Relaxed structures: MgCdZn2O4

In MgCdZn2O4, one Cd atom in 4 was replaced by Ga, Ag or Sn. All runs used one cell of 32 atoms, in which the atoms and the lattice relaxed.

Ga substituting for Cd in MgCdZn2O4 (Amm2), 1 in 4, relaxed in r2SCAN (VASP):
{"group": "Imm2", "cell": {"a": 7.845, "b": 13.324, "c": 8.106}, "sites": [["Cd", "2a", 0, 0, 0.8207], ["Cd", "4d", 0, 0.2466, 0.8168], ["Ga", "2b", 0, 0.5, 0.8206], ["Mg", "2a", 0, 0, 0.1849], ["Mg", "2b", 0, 0.5, 0.1818], ["Mg", "4d", 0, 0.2517, 0.1864], ["O", "4c", 0.173, 0.5, 0.9869], ["O", "4c", 0.1912, 0, 0.024], ["O", "4d", 0, 0.1226, 0.6517], ["O", "4d", 0, 0.1255, 0.3093], ["O", "4d", 0, 0.3771, 0.3186], ["O", "4d", 0, 0.3892, 0.6842], ["O", "8e", 0.1925, 0.2494, 0.0239], ["Zn", "8e", 0.1792, 0.3763, 0.5006], ["Zn", "8e", 0.1817, 0.1258, 0.4846]]}

Ga substituting for Cd in MgCdZn2O4 (Amm2), 1 in 4, relaxed in PBEsol (VASP):
{"group": "Imm2", "cell": {"a": 7.84, "b": 13.314, "c": 8.103}, "sites": [["Cd", "2a", 0, 0, 0.8207], ["Cd", "4d", 0, 0.2469, 0.817], ["Ga", "2b", 0, 0.5, 0.8202], ["Mg", "2a", 0, 0, 0.185], ["Mg", "2b", 0, 0.5, 0.1824], ["Mg", "4d", 0, 0.2516, 0.1867], ["O", "4c", 0.1732, 0.5, 0.9867], ["O", "4c", 0.1914, 0, 0.0228], ["O", "4d", 0, 0.1228, 0.6527], ["O", "4d", 0, 0.1254, 0.3106], ["O", "4d", 0, 0.3769, 0.3195], ["O", "4d", 0, 0.3889, 0.6841], ["O", "8e", 0.1925, 0.2494, 0.0228], ["Zn", "8e", 0.1793, 0.3762, 0.5001], ["Zn", "8e", 0.1818, 0.1257, 0.485]]}

Ag substituting for Cd in MgCdZn2O4 (Amm2), 1 in 4, spin-polarized, relaxed in r2SCAN (VASP):
32
Lattice="7.8706 -0.0737 -0.0208 -0.0218 0.0568 8.2781 3.9858 -6.5856 4.0837" pbc="T T T"
O 3.912 -0.093 1.32
Mg 7.89 -1.69 1.492
O 7.884 -3.337 2.566
Cd 3.962 -1.78 2.628
Zn 6.431 -3.352 4.02
Zn 9.252 -3.262 4.056
O 5.432 -4.983 4.29
O 5.436 -1.663 4.295
O 2.48 -1.584 4.289
O 10.284 -4.896 4.392
O 7.836 -3.247 5.415
Mg 3.995 -4.885 5.637
Mg 3.954 -1.608 5.66
O 3.999 -6.56 6.682
Cd 7.932 -4.966 6.668
O 3.96 -3.25 6.753
Cd 7.825 -1.611 6.759
Zn 10.458 -6.608 8.11
Zn 5.446 -6.52 8.11
Zn 2.53 -3.258 8.194
Zn 5.341 -3.302 8.246
O 6.468 -4.88 8.345
O 9.378 -4.993 8.361
O 1.466 -1.627 8.419
O 6.355 -1.616 8.446
O 4.049 -6.478 9.479
O 3.906 -3.408 9.611
Mg 7.905 -4.917 9.735
O 7.912 -6.551 10.836
Ag 3.556 -5.105 10.92
Zn 6.461 -6.524 12.289
Zn 9.29 -6.549 12.326

Ag substituting for Cd in MgCdZn2O4 (Amm2), 1 in 4, spin-polarized, relaxed in PBEsol (VASP):
32
Lattice="7.863 -0.0854 -0.019 -0.02 0.0596 8.2643 3.9926 -6.5873 4.0756" pbc="T T T"
O 3.918 -0.091 1.317
Mg 7.885 -1.696 1.494
O 7.883 -3.343 2.571
Cd 3.966 -1.785 2.614
Zn 6.429 -3.362 4.005
Zn 9.25 -3.258 4.05
O 5.433 -4.995 4.259
O 5.437 -1.676 4.276
O 2.488 -1.576 4.27
O 10.292 -4.886 4.367
O 7.831 -3.255 5.41
Mg 4.007 -4.882 5.629
Mg 3.959 -1.611 5.653
O 4.012 -6.556 6.676
Cd 7.925 -4.972 6.659
O 3.962 -3.252 6.753
Cd 7.812 -1.619 6.752
Zn 10.462 -6.619 8.098
Zn 5.46 -6.517 8.096
Zn 2.532 -3.26 8.188
O 9.376 -5.009 8.335
O 6.469 -4.873 8.33
Zn 5.329 -3.305 8.252
O 1.468 -1.63 8.395
O 6.345 -1.62 8.435
O 4.062 -6.482 9.462
O 3.894 -3.425 9.617
Mg 7.912 -4.92 9.724
O 7.917 -6.556 10.825
Ag 3.545 -5.152 10.917
Zn 6.468 -6.533 12.267
Zn 9.304 -6.547 12.295

Sn substituting for Cd in MgCdZn2O4 (Amm2), 1 in 4, relaxed in r2SCAN (VASP):
32
Lattice="7.798 0 0.0118 0.0124 0 8.2642 3.9052 -6.5971 4.138" pbc="T T T"
O 4.175 -0.025 1.294
Mg 7.729 -1.664 1.525
O 7.797 -3.315 2.607
Cd 4.001 -1.663 2.608
O 7.621 -0.028 2.622
Zn 9.331 -3.334 3.941
O 10.548 -4.95 3.987
Zn 1.255 -0.048 4.007
Zn 6.504 -6.57 4.197
Zn 6.504 -3.33 4.197
O 2.43 -1.585 4.208
O 5.373 -1.72 4.366
O 5.724 -4.95 5.041
O 8.08 -3.278 5.432
Mg 3.889 -4.95 5.714
Mg 3.836 -1.638 5.651
Cd 7.464 -4.95 6.68
O 3.728 -3.274 6.749
Cd 7.906 -1.64 6.746
Zn 5.16 -3.254 8.145
Zn 10.12 -6.562 8.21
Zn 2.322 -3.337 8.198
O 9.05 -4.95 8.341
O 6.336 -1.717 8.346
O 6.119 -4.95 8.489
O 1.48 -1.582 8.492
O 11.528 -6.481 9.634
O 3.73 -3.418 9.622
Mg 7.675 -4.95 9.772
Sn 4.402 -4.95 10.805
O 7.809 -6.585 10.871
Zn 9.343 -6.566 12.205

Sn substituting for Cd in MgCdZn2O4 (Amm2), 1 in 4, relaxed in PBEsol (VASP):
32
Lattice="7.7896 0 0.0102 0.0107 0 8.252 3.9002 -6.6085 4.1311" pbc="T T T"
O 4.154 -0.026 1.297
Mg 7.723 -1.667 1.526
O 7.79 -3.322 2.607
Cd 3.99 -1.666 2.605
O 7.624 -0.027 2.623
Zn 9.318 -3.34 3.942
O 10.521 -4.958 3.988
Zn 1.261 -0.049 4.011
Zn 6.492 -6.594 4.18
Zn 6.492 -3.323 4.18
O 2.424 -1.594 4.202
O 5.368 -1.715 4.348
O 5.704 -4.958 4.975
O 8.054 -3.283 5.428
Mg 3.834 -1.641 5.647
Mg 3.882 -4.958 5.71
Cd 7.448 -4.958 6.662
O 3.735 -3.281 6.744
Cd 7.89 -1.642 6.736
Zn 5.161 -3.259 8.142
Zn 10.112 -6.571 8.193
Zn 2.323 -3.346 8.182
O 9.045 -4.958 8.312
O 6.324 -1.714 8.333
O 6.116 -4.958 8.47
O 1.478 -1.593 8.469
O 11.518 -6.5 9.622
O 3.729 -3.417 9.612
Mg 7.676 -4.958 9.757
Sn 4.395 -4.958 10.803
O 7.8 -6.595 10.859
Zn 9.329 -6.576 12.194
